Sc3Ta3Ga2N2 (Amm2)

This crystal was modelled from Sc3Ta3Al2N2 (Amm2; itself made from Zr3AlN by substitution) by replacing Al by Ga.

Method
We optimised the atoms and lattice with plane-wave PBEsol in VASP, keeping the symmetry. For comparison we relaxed it with the machine-learned potential PET-OMAD-S.

Computing times, on virtual CPUs of a shared server
Method | k-points | One run
PBEsol (VASP) | 4×10×10 | 2.3 min on 6 CPUs
rSCAN (VASP) | 4×10×10 | 3.5 min on 12 CPUs
PET-OMAD-S | n/a | under 1 s on 1 CPU
One run is the wall time to compute the 10-atom cell from scratch, at fixed geometry with those k-points, plus any analysis of its bands, orbitals and charges, which differs between methods.

The density of states is a broadened average over interpolated bands, and can be 20% or more from the value at the Fermi level itself.

Structure
The crystal is orthorhombic (Amm2). Its primitive cell in POSCAR format:
Sc3Ta3Ga2N2
1.0
-8.4938 0 0
0 -1.6342 5.4242
0 1.6342 5.4242
N Ga Sc Ta
2 2 3 3
Direct
0.7545 0.9971 0.9971
0.2455 0.9971 0.9971
0 0.7444 0.7444
0.5 0.2524 0.2524
0.5 0.952 0.952
0.7109 0.6313 0.6313
0.2891 0.6313 0.6313
0 0.0437 0.0437
0.8098 0.3753 0.3753
0.1902 0.3753 0.3753

Stability
At 0 K, PET-OMAD-S finds no imaginary vibration in a supercell of 80 atoms.

Properties
Property | PBEsol | PET-OMAD-S
Formation energy (eV/atom) | −0.956 | −0.967
Volume per atom (Å³) | 15.06 | 15.06
Bulk modulus (GPa) | n/a | 144
Density of states within 0.4 eV of E_F (states/eV per atom) | 0.49 | n/a

It has no band gap in PBEsol, and the states at the Fermi level are mainly Ta d and Sc d.